Crystal record: CoSnCl6 (R-3)

CoSnCl6 was modelled from CoSnF6 (R-3) by replacing F by Cl.

Structure relaxed by PBEsol in our DFT code. Also run on that structure: the hybrid HSE06 (VASP) and SCAN+rVV10 (VASP). Relaxed separately: r2SCAN (our DFT code).

Computing times, on virtual CPUs of a shared AMD EPYC server
Method | k-points | One run
PBEsol (our DFT code) | 6×6×6 | 67 s on 1 CPU
r2SCAN (our DFT code) | 6×6×6 | 63 s on 1 CPU
SCAN+rVV10 (VASP) | 6×6×6 | not given
HSEsol (our DFT code) | 3×3×3 | 1.8 min on 1 CPU
HSE06 (VASP) | 3×3×3 | not given
PBEsol+DMFT (w2dynamics) | 8×8×8 | not given
One run is the wall time to compute the 8-atom cell from scratch, at fixed geometry with those k-points, plus any analysis of its bands, orbitals and charges, which differs between methods. Semilocal runs correct the energies, forces and stresses of HSEsol (our DFT code) and HSE06 (VASP) for a coarse k-mesh, and a single run's time leaves them out. DMFT's k-points and times are for primitive cells, which can have fewer atoms, and one run covers its bands and all the iterations of its loop.

SCAN+rVV10 is the meta-GGA SCAN with nonlocal correlation for dispersion forces. SCAN+rVV10 typically makes a semiconductor's gap 0.8 eV too narrow. The HSE06 k-mesh is coarse, which can put its gap about 0.1 eV off. Bulk CoSnCl6 was computed with parallel spins. At its relaxed geometry under PBEsol, the lower of two antiparallel starts ends within 15 meV per magnetic atom, so the true order is left open.

Trigonal, R-3 (No. 148, hexagonal axes), with a = 6.107 Å, c = 16.420 Å
Cl 18f (0.3471, 0.0091, 0.2521)
Co 3a (0, 0, 0)
Sn 3b (0, 0, 1/2)

Co has 6 Cl at 2.38 Å; Sn has 6 Cl at 2.48 Å.

At 0 K, PBEsol finds no imaginary vibration at the zone centre.

Property | PBEsol | HSE06 | r2SCAN | SCAN+rVV10
Band gap (eV) | 0.10 | 3.15 | 1.51 | 1.67
Formation energy (eV/atom) | −0.782 | n/a | −1.028 | n/a
Spin moment per atom (μB) | 0.38 | 0.38 | 0.38 | 0.37
Volume per atom (Å³) | 22.10 | n/a | 22.86 | n/a
Bulk modulus (GPa) | 30 | n/a | 33 | n/a
Harmonic-mean electron mass (m_e) | n/a | 0.750 | 1.916 | 1.306
Harmonic-mean hole mass (m_e) | n/a | 3.40 | n/a | 3.31
Shear modulus (GPa) | 22 | n/a | 23 | n/a
Debye temperature from elasticity (K) | 286 | n/a | 293 | n/a

The PBEsol gap is so narrow that the bands may be crossed or inverted. Dynamical mean-field theory (PBEsol+DMFT in w2dynamics; U = 8.1 eV and J = 0.88 eV on Co d; a static U of 4 eV on Cl p) describes the paramagnet at 600 K. Such results depend on U and J, and a gap is typically 0.6 eV off. The paramagnet is an insulator, whose states are 83% Co d just below the gap and 5% just above. It has a gap of about 1.8 eV and unscreened d moments of up to 2.8 μB.